Relaxed structures: Ti4Si2CN

In Ti4Si2CN, every Ti atom was replaced by V, Zr or Hf. Each began in the structure of Ti4Si2CN, and the atoms and the lattice relaxed within its symmetry.

Ti4Si2CN (P-3m1), relaxed in optB88-vdW (VASP):
{"group": "P-3m1", "cell": {"a": 3.029, "c": 12.796}, "sites": [["C", "1a", 0, 0, 0], ["N", "1b", 0, 0, 0.5], ["Si", "2d", "1/3", "2/3", 0.7487], ["Ti", "2d", "1/3", "2/3", 0.0926], ["Ti", "2d", "1/3", "2/3", 0.409]]}

Ti4Si2CN (P-3m1), relaxed in MS1 (VASP):
{"group": "P-3m1", "cell": {"a": 3.018, "c": 12.805}, "sites": [["C", "1a", 0, 0, 0], ["N", "1b", 0, 0, 0.5], ["Si", "2d", "1/3", "2/3", 0.7488], ["Ti", "2d", "1/3", "2/3", 0.0931], ["Ti", "2d", "1/3", "2/3", 0.4083]]}

Ti4Si2CN (P-3m1), relaxed in r2SCAN+D3(BJ)-ATM (our DFT code):
{"group": "P-3m1", "cell": {"a": 2.999, "c": 12.756}, "sites": [["C", "1a", 0, 0, 0], ["N", "1b", 0, 0, 0.5], ["Si", "2d", "1/3", "2/3", 0.7487], ["Ti", "2d", "1/3", "2/3", 0.0929], ["Ti", "2d", "1/3", "2/3", 0.4086]]}

Ti4Si2CN (P-3m1), relaxed in HSE12s (our DFT code):
{"group": "P-3m1", "cell": {"a": 2.986, "c": 12.721}, "sites": [["C", "1a", 0, 0, 0], ["N", "1b", 0, 0, 0.5], ["Si", "2d", "1/3", "2/3", 0.7491], ["Ti", "2d", "1/3", "2/3", 0.0922], ["Ti", "2d", "1/3", "2/3", 0.4093]]}

Ti4Si2CN (P-3m1), relaxed in HSE06 (our DFT code):
{"group": "P-3m1", "cell": {"a": 2.992, "c": 12.748}, "sites": [["C", "1a", 0, 0, 0], ["N", "1b", 0, 0, 0.5], ["Si", "2d", "1/3", "2/3", 0.7492], ["Ti", "2d", "1/3", "2/3", 0.0922], ["Ti", "2d", "1/3", "2/3", 0.4092]]}

V4Si2CN (P-3m1), relaxed in r2SCAN (our DFT code):
{"group": "P-3m1", "cell": {"a": 2.933, "c": 11.93}, "sites": [["C", "1a", 0, 0, 0], ["N", "1b", 0, 0, 0.5], ["Si", "2d", "1/3", "2/3", 0.7488], ["V", "2d", "1/3", "2/3", 0.0934], ["V", "2d", "1/3", "2/3", 0.4096]]}

V4Si2CN (P-3m1), relaxed in PBEsol (our DFT code):
{"group": "P-3m1", "cell": {"a": 2.905, "c": 11.988}, "sites": [["C", "1a", 0, 0, 0], ["N", "1b", 0, 0, 0.5], ["Si", "2d", "1/3", "2/3", 0.7485], ["V", "2d", "1/3", "2/3", 0.0925], ["V", "2d", "1/3", "2/3", 0.4108]]}

V4Si2CN (P-3m1), relaxed in MS1 (VASP):
{"group": "P-3m1", "cell": {"a": 2.944, "c": 11.891}, "sites": [["C", "1a", 0, 0, 0], ["N", "1b", 0, 0, 0.5], ["Si", "2d", "1/3", "2/3", 0.749], ["V", "2d", "1/3", "2/3", 0.0942], ["V", "2d", "1/3", "2/3", 0.4093]]}

V4Si2CN (P-3m1), relaxed in r2SCAN+D3(BJ)-ATM (our DFT code):
{"group": "P-3m1", "cell": {"a": 2.921, "c": 11.913}, "sites": [["C", "1a", 0, 0, 0], ["N", "1b", 0, 0, 0.5], ["Si", "2d", "1/3", "2/3", 0.7488], ["V", "2d", "1/3", "2/3", 0.0936], ["V", "2d", "1/3", "2/3", 0.4094]]}

V4Si2CN (P-3m1), relaxed in HSE06 (our DFT code):
{"group": "P-3m1", "cell": {"a": 2.944, "c": 11.617}, "sites": [["C", "1a", 0, 0, 0], ["N", "1b", 0, 0, 0.5], ["Si", "2d", "1/3", "2/3", 0.7491], ["V", "2d", "1/3", "2/3", 0.094], ["V", "2d", "1/3", "2/3", 0.4102]]}

V4Si2CN (P-3m1), relaxed in LDA (SIESTA):
{"group": "P-3m1", "cell": {"a": 2.892, "c": 11.931}, "sites": [["C", "1a", 0, 0, 0], ["N", "1b", 0, 0, 0.5], ["Si", "2d", "1/3", "2/3", 0.7485], ["V", "2d", "1/3", "2/3", 0.0927], ["V", "2d", "1/3", "2/3", 0.4105]]}

Zr4Si2CN (P-3m1), relaxed in MS1 (VASP):
{"group": "P-3m1", "cell": {"a": 3.282, "c": 13.558}, "sites": [["C", "1a", 0, 0, 0], ["N", "1b", 0, 0, 0.5], ["Si", "2d", "1/3", "2/3", 0.7483], ["Zr", "2d", "1/3", "2/3", 0.0957], ["Zr", "2d", "1/3", "2/3", 0.4066]]}

Zr4Si2CN (P-3m1), relaxed in r2SCAN+D3(BJ)-ATM (our DFT code):
{"group": "P-3m1", "cell": {"a": 3.283, "c": 13.465}, "sites": [["C", "1a", 0, 0, 0], ["N", "1b", 0, 0, 0.5], ["Si", "2d", "1/3", "2/3", 0.7483], ["Zr", "2d", "1/3", "2/3", 0.0965], ["Zr", "2d", "1/3", "2/3", 0.4061]]}

Zr4Si2CN (P-3m1), relaxed in HSE06 (our DFT code):
{"group": "P-3m1", "cell": {"a": 3.269, "c": 13.498}, "sites": [["C", "1a", 0, 0, 0], ["N", "1b", 0, 0, 0.5], ["Si", "2d", "1/3", "2/3", 0.7484], ["Zr", "2d", "1/3", "2/3", 0.0958], ["Zr", "2d", "1/3", "2/3", 0.4066]]}

Hf4Si2CN (P-3m1), relaxed in PBEsol (our DFT code):
{"group": "P-3m1", "cell": {"a": 3.207, "c": 13.313}, "sites": [["C", "1a", 0, 0, 0], ["Hf", "2d", "1/3", "2/3", 0.0959], ["Hf", "2d", "1/3", "2/3", 0.406], ["N", "1b", 0, 0, 0.5], ["Si", "2d", "1/3", "2/3", 0.7488]]}

Hf4Si2CN (P-3m1), relaxed in optB88-vdW (VASP):
{"group": "P-3m1", "cell": {"a": 3.251, "c": 13.344}, "sites": [["C", "1a", 0, 0, 0], ["Hf", "2d", "1/3", "2/3", 0.0961], ["Hf", "2d", "1/3", "2/3", 0.4058], ["N", "1b", 0, 0, 0.5], ["Si", "2d", "1/3", "2/3", 0.7485]]}

Hf4Si2CN (P-3m1), relaxed in MS1 (VASP):
{"group": "P-3m1", "cell": {"a": 3.214, "c": 13.367}, "sites": [["C", "1a", 0, 0, 0], ["Hf", "2d", "1/3", "2/3", 0.0955], ["Hf", "2d", "1/3", "2/3", 0.4063], ["N", "1b", 0, 0, 0.5], ["Si", "2d", "1/3", "2/3", 0.7485]]}

Hf4Si2CN (P-3m1), relaxed in r2SCAN+D3(BJ)-ATM (our DFT code):
{"group": "P-3m1", "cell": {"a": 3.228, "c": 13.287}, "sites": [["C", "1a", 0, 0, 0], ["Hf", "2d", "1/3", "2/3", 0.0964], ["Hf", "2d", "1/3", "2/3", 0.4052], ["N", "1b", 0, 0, 0.5], ["Si", "2d", "1/3", "2/3", 0.7487]]}

Hf4Si2CN (P-3m1), relaxed in HSE12s (our DFT code):
{"group": "P-3m1", "cell": {"a": 3.232, "c": 13.341}, "sites": [["C", "1a", 0, 0, 0], ["Hf", "2d", "1/3", "2/3", 0.0959], ["Hf", "2d", "1/3", "2/3", 0.4056], ["N", "1b", 0, 0, 0.5], ["Si", "2d", "1/3", "2/3", 0.7485]]}

Hf4Si2CN (P-3m1), relaxed in HSE06 (our DFT code):
{"group": "P-3m1", "cell": {"a": 3.232, "c": 13.344}, "sites": [["C", "1a", 0, 0, 0], ["Hf", "2d", "1/3", "2/3", 0.096], ["Hf", "2d", "1/3", "2/3", 0.4054], ["N", "1b", 0, 0, 0.5], ["Si", "2d", "1/3", "2/3", 0.7486]]}

Hf4Si2CN (P-3m1), relaxed in LDA (SIESTA):
{"group": "P-3m1", "cell": {"a": 3.181, "c": 13.221}, "sites": [["C", "1a", 0, 0, 0], ["Hf", "2d", "1/3", "2/3", 0.0958], ["Hf", "2d", "1/3", "2/3", 0.4062], ["N", "1b", 0, 0, 0.5], ["Si", "2d", "1/3", "2/3", 0.7488]]}

Zr4Si2CN (P-3m1), held on the lattice of Ti4Si2CN, relaxed in r2SCAN (our DFT code):
{"group": "P-3m1", "cell": {"a": 3.011, "c": 12.79}, "sites": [["C", "1a", 0, 0, 0], ["N", "1b", 0, 0, 0.5], ["Si", "2d", "1/3", "2/3", 0.7491], ["Zr", "2d", "1/3", "2/3", 0.0998], ["Zr", "2d", "1/3", "2/3", 0.4021]]}

Zr4Si2CN (P-3m1), held on the lattice of Ti4Si2CN, relaxed in MS1 (VASP):
{"group": "P-3m1", "cell": {"a": 3.019, "c": 12.803}, "sites": [["C", "1a", 0, 0, 0], ["N", "1b", 0, 0, 0.5], ["Si", "2d", "1/3", "2/3", 0.7491], ["Zr", "2d", "1/3", "2/3", 0.0995], ["Zr", "2d", "1/3", "2/3", 0.4024]]}

Zr4Si2CN (P-3m1), held on the lattice of Ti4Si2CN, relaxed in r2SCAN+D3(BJ)-ATM (our DFT code):
{"group": "P-3m1", "cell": {"a": 2.999, "c": 12.756}, "sites": [["C", "1a", 0, 0, 0], ["N", "1b", 0, 0, 0.5], ["Si", "2d", "1/3", "2/3", 0.7491], ["Zr", "2d", "1/3", "2/3", 0.0999], ["Zr", "2d", "1/3", "2/3", 0.4019]]}

Zr4Si2CN (P-3m1), held on the lattice of Ti4Si2CN, relaxed in HSE06 (our DFT code):
{"group": "P-3m1", "cell": {"a": 2.993, "c": 12.748}, "sites": [["C", "1a", 0, 0, 0], ["N", "1b", 0, 0, 0.5], ["Si", "2d", "1/3", "2/3", 0.7491], ["Zr", "2d", "1/3", "2/3", 0.0995], ["Zr", "2d", "1/3", "2/3", 0.4022]]}
